Relaxed structures: Ti6O

A uniaxial stress strained Ti6O along [0001]. Positive strain is tensile. The atoms and the rest of the lattice relaxed, so that the only stress is the imposed one.

Ti6O (P-31m), -1% uniaxial strain along [0001], relaxed in r2SCAN:
{"group": "P-31m", "cell": {"a": 5.115, "c": 4.68}, "sites": [["O", "1a", 0, 0, 0], ["Ti", "6k", 0, 0.3307, 0.2599]]}

Ti6O (P-31m), -1% uniaxial strain along [0001], relaxed in PBEsol:
{"group": "P-31m", "cell": {"a": 5.065, "c": 4.644}, "sites": [["O", "1a", 0, 0, 0], ["Ti", "6k", 0, 0.3315, 0.259]]}

Ti6O (P-31m), +1% uniaxial strain along [0001], relaxed in r2SCAN:
{"group": "P-31m", "cell": {"a": 5.092, "c": 4.774}, "sites": [["O", "1a", 0, 0, 0], ["Ti", "6k", 0, 0.3303, 0.2607]]}

Ti6O (P-31m), +1% uniaxial strain along [0001], relaxed in PBEsol:
{"group": "P-31m", "cell": {"a": 5.04, "c": 4.738}, "sites": [["O", "1a", 0, 0, 0], ["Ti", "6k", 0, 0.3311, 0.2598]]}

Ti6O (P-31m), +2% uniaxial strain along [0001], relaxed in r2SCAN:
{"group": "P-31m", "cell": {"a": 5.081, "c": 4.822}, "sites": [["O", "1a", 0, 0, 0], ["Ti", "6k", 0, 0.3301, 0.261]]}

Ti6O (P-31m), +2% uniaxial strain along [0001], relaxed in PBEsol:
{"group": "P-31m", "cell": {"a": 5.028, "c": 4.784}, "sites": [["O", "1a", 0, 0, 0], ["Ti", "6k", 0, 0.3309, 0.26]]}

Ti6O (P-31m), +2% uniaxial strain along [0001], other dimensions held, relaxed in r2SCAN:
{"group": "P-31m", "cell": {"a": 5.103, "c": 4.822}, "sites": [["O", "1a", 0, 0, 0], ["Ti", "6k", 0, 0.3298, 0.2609]]}

Ti6O (P-31m), +2% uniaxial strain along [0001], other dimensions held, relaxed in PBEsol:
{"group": "P-31m", "cell": {"a": 5.052, "c": 4.784}, "sites": [["O", "1a", 0, 0, 0], ["Ti", "6k", 0, 0.3306, 0.2599]]}
